Relaxed structures: Cs2KRhF6

In Cs2KRhF6, every K atom was replaced by Na or Ag. Each began in the structure of Cs2KRhF6, and the atoms and the lattice relaxed within its symmetry.

Cs2KRhF6 (Fm-3m), relaxed in r2SCAN-L (VASP):
{"group": "Fm-3m", "cell": {"a": 9.058}, "sites": [["Cs", "8c", 0.25, 0.25, 0.25], ["F", "24e", 0, 0, 0.2791], ["K", "4a", 0, 0, 0], ["Rh", "4b", 0, 0, 0.5]]}

Cs2KRhF6 (Fm-3m), relaxed in BLYP (SIESTA):
{"group": "Fm-3m", "cell": {"a": 9.309}, "sites": [["Cs", "8c", 0.25, 0.25, 0.25], ["F", "24e", 0, 0, 0.2807], ["K", "4a", 0, 0, 0], ["Rh", "4b", 0, 0, 0.5]]}

Cs2NaRhF6 (Fm-3m), relaxed in r2SCAN (our DFT code):
{"group": "Fm-3m", "cell": {"a": 8.727}, "sites": [["Cs", "8c", 0.25, 0.25, 0.25], ["F", "24e", 0, 0, 0.2706], ["Na", "4a", 0, 0, 0], ["Rh", "4b", 0, 0, 0.5]]}

Cs2NaRhF6 (Fm-3m), relaxed in r2SCAN-L (VASP):
{"group": "Fm-3m", "cell": {"a": 8.706}, "sites": [["Cs", "8c", 0.25, 0.25, 0.25], ["F", "24e", 0, 0, 0.2686], ["Na", "4a", 0, 0, 0], ["Rh", "4b", 0, 0, 0.5]]}

Cs2NaRhF6 (Fm-3m), relaxed in BLYP (SIESTA):
{"group": "Fm-3m", "cell": {"a": 8.987}, "sites": [["Cs", "8c", 0.25, 0.25, 0.25], ["F", "24e", 0, 0, 0.2717], ["Na", "4a", 0, 0, 0], ["Rh", "4b", 0, 0, 0.5]]}

Cs2AgRhF6 (Fm-3m), relaxed in r2SCAN (our DFT code):
{"group": "Fm-3m", "cell": {"a": 8.844}, "sites": [["Ag", "4a", 0, 0, 0], ["Cs", "8c", 0.25, 0.25, 0.25], ["F", "24e", 0, 0, 0.2734], ["Rh", "4b", 0, 0, 0.5]]}

Cs2AgRhF6 (Fm-3m), relaxed in r2SCAN-L (VASP):
{"group": "Fm-3m", "cell": {"a": 8.849}, "sites": [["Ag", "4a", 0, 0, 0], ["Cs", "8c", 0.25, 0.25, 0.25], ["F", "24e", 0, 0, 0.2721], ["Rh", "4b", 0, 0, 0.5]]}

Cs2AgRhF6 (Fm-3m), relaxed in BLYP (SIESTA):
{"group": "Fm-3m", "cell": {"a": 9.118}, "sites": [["Ag", "4a", 0, 0, 0], ["Cs", "8c", 0.25, 0.25, 0.25], ["F", "24e", 0, 0, 0.2745], ["Rh", "4b", 0, 0, 0.5]]}

Cs2AgRhF6 (Fm-3m), held on the lattice of Cs2KRhF6, relaxed in r2SCAN (our DFT code):
{"group": "Fm-3m", "cell": {"a": 9.062}, "sites": [["Ag", "4a", 0, 0, 0], ["Cs", "8c", 0.25, 0.25, 0.25], ["F", "24e", 0, 0, 0.2774], ["Rh", "4b", 0, 0, 0.5]]}

Cs2AgRhF6 (Fm-3m), held on the lattice of Cs2KRhF6, relaxed in PBEsol (our DFT code):
{"group": "Fm-3m", "cell": {"a": 9.014}, "sites": [["Ag", "4a", 0, 0, 0], ["Cs", "8c", 0.25, 0.25, 0.25], ["F", "24e", 0, 0, 0.2767], ["Rh", "4b", 0, 0, 0.5]]}

Cs2AgRhF6 (Fm-3m), held on the lattice of Cs2KRhF6, relaxed in r2SCAN-L (VASP):
{"group": "Fm-3m", "cell": {"a": 9.058}, "sites": [["Ag", "4a", 0, 0, 0], ["Cs", "8c", 0.25, 0.25, 0.25], ["F", "24e", 0, 0, 0.2759], ["Rh", "4b", 0, 0, 0.5]]}

Cs2AgRhF6 (Fm-3m), held on the lattice of Cs2KRhF6, relaxed in BLYP (SIESTA):
{"group": "Fm-3m", "cell": {"a": 9.309}, "sites": [["Ag", "4a", 0, 0, 0], ["Cs", "8c", 0.25, 0.25, 0.25], ["F", "24e", 0, 0, 0.278], ["Rh", "4b", 0, 0, 0.5]]}
